CuGaSTe (Aem2)

CuGaSTe was derived from CuGaSTe (I212121; itself made from CuGaS2 by substitution) by rearranging the Cu and Ga atoms into a pattern of space group Aem2.

Method
GPAW relaxed the cell in PBEsol, with GPAW's PBE PAW data sets, plane waves to 550 eV, Gaussian smearing of 0.1 eV. A copy was also relaxed with the machine-learned potential PET-MAD-S 1.6.

Computing times, on virtual CPUs of a shared server
Method | k-points | One run
PBEsol (GPAW) | 5×5×4 | 4.1 min on 8 CPUs
PET-MAD-S 1.6 | n/a | under 1 s on 1 CPU
One run is the wall time to compute the 16-atom cell from scratch, at fixed geometry with those k-points, plus any analysis of its bands, orbitals and charges, which differs between methods.

The density of states is a broadened average over interpolated bands, and can be 20% or more from the value at the Fermi level itself. The formation energy's elemental references include the S8 molecule.

Structure
The crystal is orthorhombic, Aem2 (No. 39), with a = 7.997 Å, b = 7.967 Å, c = 11.334 Å. Its sites are S 8d (0.246, 0.000, 0.3762); Cu 4a (0, 0, 0.4849), 4c (0.239, 1/4, 0.7778); Ga 4b (1/2, 0, 0.4792), 4c (0.236, 1/4, 0.2598); Te 4c (0.012, 1/4, 0.6226), 4c (0.513, 1/4, 0.1306).

Properties
Method | Formation energy (eV/atom) | Volume per atom (Å³) | Bulk modulus (GPa) | Density of states within 0.4 eV of E_F (states/eV per atom)
PBEsol | −0.346 | 22.56 | n/a | 0.11
PET-MAD-S 1.6 | −0.459 | 22.87 | 61 | n/a

It has no band gap in PBEsol.

Stability
At 0 K, PET-MAD-S 1.6 finds no imaginary vibration in a supercell of 64 atoms. In PBEsol another ordering, of space group C2, lies 33 meV/atom lower.